Trigonal Sn3Ge7C6 from first principles

This crystal was derived from Sn3Ge7Si6 (R3m; itself made from Si by substitution) by replacing Si by C.

How was it computed?
VASP relaxed the cell in r2SCAN, with PBE PAW potentials (C, Ge_d, Sn_d), a 520 eV cutoff, Gaussian smearing of 0.1 eV. A copy was also relaxed with the machine-learned potential MACE-MPA-0.

Computing times, on virtual CPUs of a shared AMD EPYC server
Method | k-points | One run
r2SCAN (VASP) | 10×10×10 | 12 min on 16 CPUs
MACE-MPA-0 | n/a | under 1 s on 1 CPU
One run is the wall time to compute the 16-atom cell from scratch, at fixed geometry with those k-points, plus any analysis of its bands, orbitals and charges, which differs between methods.

An atom moved by 1.4 Å as the cell relaxed, so its bonds may not be those that it was built with. A machine-learned potential finds that this structure, once disturbed, distorts and gains at least 40 meV per atom. The formation energy's elemental references include diamond-cubic C. The density of states is a broadened average over interpolated bands, and can be 20% or more from the value at the Fermi level itself.

Where are the atoms?
The crystal is trigonal (R3m). Its primitive cell in POSCAR format:
Sn3Ge7C6
1.0
-3.3593 0 0
1.6796 -2.9092 0
1.6796 0.9697 26.4812
C Ge Sn
6 7 3
Direct
0.0469 0.0235 0.0704
0.0865 0.0432 0.1297
0.1015 0.5508 0.6523
0.8433 0.9217 0.765
0.5765 0.2883 0.8648
0.616 0.308 0.924
0.3624 0.6812 0.0436
0.7709 0.3854 0.1563
0.5377 0.7688 0.3065
0.8325 0.4163 0.2488
0.345 0.1725 0.5175
0.8921 0.946 0.8381
0.3005 0.6503 0.9508
0.6194 0.8097 0.4292
0.4132 0.2066 0.6197
0.1555 0.5778 0.7332

What does the calculation predict?
Method | Formation energy (eV/atom) | Volume per atom (Å³) | Bulk modulus (GPa) | Density of states within 0.4 eV of E_F (states/eV per atom)
r2SCAN | 0.588 | 16.17 | n/a | 0.13
MACE-MPA-0 | 0.554 | 16.53 | 93 | n/a

It has no band gap in r2SCAN.

What is known of its stability?
At 0 K, MACE-MPA-0 finds it unstable, with imaginary vibration in a supercell of 64 atoms (down to 107i cm⁻¹). In r2SCAN it is unstable against its elements.